Ti7IrSi8 (Pm)

The starting structure is that of TiSi (Pnma), with 1/8 of the Ti replaced by Ir in one ordered arrangement.

How was it computed?
PBEsol: plane-wave DFT (VASP), gave the structure
MACE-MPA-0: machine-learned potential, relaxed for itself

Computing times, on virtual CPUs of a shared server
Method | k-points | One run
PBEsol (VASP) | 6×8×3 | 3.3 min on 8 CPUs
MACE-MPA-0 | n/a | under 1 s on 1 CPU
One run is the wall time to compute the 16-atom cell from scratch, at fixed geometry with those k-points, plus any analysis of its bands, orbitals and charges, which differs between methods.

The density of states is a broadened average over interpolated bands, and can be 20% or more from the value at the Fermi level itself. The k-mesh alone can make changes of about 3% in the density of states, so its trend here is hardly resolved.

Where are the atoms?
The crystal is monoclinic (Pm). Its primitive cell in extended XYZ format, in Å:
16
Lattice="0 4.9403 -0.0001 3.689 0 0 0 0.2139 -12.5862" pbc="T T T"
Si 1.845 4.31 -3.401
Si 0 0.783 -2.761
Si 0 1.891 -5.989
Si 1.845 3.192 -0.344
Si 1.845 4.368 -9.731
Si 0 0.868 -9.181
Si 0 1.881 -12.419
Si 1.845 3.327 -6.555
Ti 1.845 1.938 -4.209
Ti 0 3.209 -2.033
Ti 0 4.435 -5.14
Ti 1.845 1.973 -10.607
Ti 0 3.258 -8.341
Ti 0 4.407 -11.516
Ti 1.845 0.781 -7.396
Ir 1.845 0.612 -1.068

What does the calculation predict?
Property | PBEsol | MACE-MPA-0
Formation energy (eV/atom) | −0.776 | −0.701
Volume per atom (Å³) | 14.34 | 14.50
Bulk modulus (GPa) | n/a | 146
Density of states within 0.4 eV of E_F (states/eV per atom) | 0.49 | n/a

It has no band gap in PBEsol, and the states at the Fermi level are mainly Ti d.

What is known of its stability?
At 0 K, MACE-MPA-0 finds no imaginary vibration in a supercell of 64 atoms.